Trigonal TiSi4C4Sn from first principles

TiSi4C4Sn was derived from GeSi4C4Sn (P3m1; itself made from SiC by substitution) by replacing Ge by Ti.

The geometry is from PBE (GPAW, 550 eV cutoff) under symmetry constraints. Single-point runs followed with r2SCAN (VASP). Values from the machine-learned potential PET-MAD-S 1.6 follow a separate relaxation.

Computing times, on virtual CPUs of a shared server
Method | k-points | One run
PBE (GPAW) | 11×11×2 | 3.1 min on 2 CPUs
r2SCAN (VASP) | 11×11×2 | not given
PET-MAD-S 1.6 | n/a | under 1 s on 1 CPU
One run is the wall time to compute the 10-atom cell from scratch, at fixed geometry with those k-points, plus any analysis of its bands, orbitals and charges, which differs between methods.

A machine-learned potential finds that this structure, once disturbed, distorts and gains at least 125 meV per atom. The density of states is a broadened average over interpolated bands, and can be 20% or more from the value at the Fermi level itself. The formation energy's elemental references include diamond-cubic C.

Trigonal, P3m1 (No. 156), with a = 3.175 Å, c = 15.319 Å
C 1a (0, 0, 0.0112), 1b (1/3, 2/3, 0.6854), 1c (2/3, 1/3, 0.8471), 1a (0, 0, 0.4782)
Si 1a (0, 0, 0.1345), 1c (2/3, 1/3, 0.9708), 1b (1/3, 2/3, 0.8060), 1c (2/3, 1/3, 0.4365)
Ti 1c (2/3, 1/3, 0.2587)
Sn 1a (0, 0, 0.6216)

Property | Method and value
Formation energy (eV/atom) | PBE gives 0.234, PET-MAD-S 1.6 gives 0.215
Volume per atom (Å³) | PBE gives 13.37, PET-MAD-S 1.6 gives 13.21
Density of states at E_F (states/eV per atom) | PBE gives 0.34, r2SCAN gives 0.26

It has no band gap in PBE, and the states at the Fermi level are mainly Ti d.

At 0 K, PET-MAD-S 1.6 finds it unstable, with imaginary vibration at the zone centre (down to 33i cm⁻¹). In PBE it is unstable against its elements.